Tetragonal BiPS4 from first principles

BiPS4 was modelled from InPS4 (I-4) by replacing In by Bi.

Method
We optimised the atoms and lattice with plane-wave LDA in our DFT code, keeping the symmetry. We then ran G0W0@PBE (VASP) on the result. For comparison we relaxed it with the machine-learned potential PET-OMAD-S+D3(BJ).

Computing times, on virtual CPUs of a shared Intel Xeon (Granite Rapids) server
Method | k-points | One run
LDA (our DFT code) | 7×7×7 | 81 s on 1 CPU
HSE03 (VASP) | 4×4×4 | not given
G0W0@PBE (VASP) | 3×3×3 | not given
PET-OMAD-S+D3(BJ) | n/a | under 1 s on 1 CPU
One run is the wall time to compute the 6-atom cell from scratch, at fixed geometry with those k-points, plus any analysis of its bands, orbitals and charges, which differs between methods.

The cell's proportions changed by 49% as it relaxed. A machine-learned potential finds that this structure, once disturbed, distorts and gains at least 41 meV per atom. The G0W0@PBE k-mesh misses a band edge, which was reached by a step of 0.44 eV along the LDA bands. Spin-orbit coupling is left out of the properties listed below, though the crystal holds Bi. The formation energy's elemental references include orthorhombic P and the S8 molecule. In LDA, the conduction edge lies off the points of symmetry and was only roughly located, which at times puts the electron mass 10% or more off.

Properties
Band gap (eV): LDA gives 0.80, G0W0@PBE gives 1.40
Formation energy (eV/atom): LDA gives −0.318, PET-OMAD-S+D3(BJ) gives −0.351
Volume per atom (Å³): LDA gives 22.57, PET-OMAD-S+D3(BJ) gives 21.73
Bulk modulus (GPa): LDA gives 37, PET-OMAD-S+D3(BJ) gives 44
Harmonic-mean electron mass (m_e): LDA gives 0.558

In LDA the gap is indirect; the valence edge is mainly S p; the conduction edge is mainly Bi p and S p. PBE in the program GPAW has no result, as it relaxes the crystal to another structure. r2SCAN in our DFT code has no result, as it relaxes the crystal to another structure.

Stability
At 0 K, LDA finds no imaginary vibration at the zone centre, though PET-OMAD-S+D3(BJ) finds a vibration that is very soft or unstable.

Structure
The crystal is tetragonal, I-4 (No. 82), with a = 6.297 Å, c = 6.831 Å. Its sites are P 2d (1/2, 0, 1/4); S 8g (0.255, 0.146, 0.395); Bi 2a (0, 0, 0).